Monoclinic Sr4CrFeO6 from first principles

This crystal was modelled from Sr2FeO3 (Immm) by replacing 50% of the Fe by Cr in an ordered pattern.

How was it computed?
The geometry is from r2SCAN (VASP, 520 eV cutoff) under symmetry constraints. Single-point runs followed with the hybrid HSE06 (VASP). Values from PBEsol (GPAW) follow a separate relaxation.

Computing times, on virtual CPUs of a shared Intel Xeon server
Method | k-points | One run
r2SCAN (VASP) | 6×6×6 | not given
r2SCAN (GPAW) | 6×6×6 | 22 min on 8 CPUs
PBEsol (GPAW) | 6×6×6 | 7.9 min on 8 CPUs
TM (VASP) | 6×6×6 | not given
HSE06 (VASP) | 4×3×4 | not given
One run is the wall time to compute the 12-atom cell from scratch, at fixed geometry with those k-points, plus any analysis of its bands, orbitals and charges, which differs between methods.

Bulk Sr4CrFeO6 was computed with parallel spins. At its relaxed geometry under PBEsol, one antiparallel start ends about 55 meV per magnetic atom lower, so the moment, gap and stability given are not the ground state's. A review of the runs doubts the spin moment per atom, band gap, formation energy and volume per atom from r2SCAN (VASP), HSE06 (VASP) and TM (VASP), as the run may have ended in a false, metastable or unconverged electronic or spin state.

Where are the atoms?
{"space_group": "C2/m (No. 12)", "abc_angstrom": [5.293, 12.668, 5.288], "angles": [90, 95.33, 90], "sites": [["O", "4i", 0.2496, 0, 0.7412], ["O", "4h", 0, 0.3516, 0.5], ["O", "4g", 0, 0.1591, 0], ["Cr", "2a", 0, 0, 0], ["Fe", "2d", 0, 0.5, 0.5], ["Sr", "4h", 0, 0.1468, 0.5], ["Sr", "4g", 0, 0.3539, 0]]}

What is known of its stability?
At 0 K, the machine-learned potential MACE-MPA-0 finds no imaginary vibration in a supercell of 48 atoms.

What does the calculation predict?
Property | Method and value
Band gap (eV) | r2SCAN gives 0.41, HSE06 gives 2.19, PBEsol gives 0.00
Formation energy (eV/atom) | r2SCAN gives −2.575
Spin moment per atom (μB) | r2SCAN gives 0.50, HSE06 gives 0.50, PBEsol gives 0.49
Volume per atom (Å³) | r2SCAN gives 14.71, PBEsol gives 14.34

In r2SCAN the valence edge is mainly Fe d; the conduction edge is mainly Fe d and Cr d. In GPAW, r2SCAN converged to another spin state. PBEsol+DMFT in the program w2dynamics has no result, as its Monte Carlo chains stayed in different states.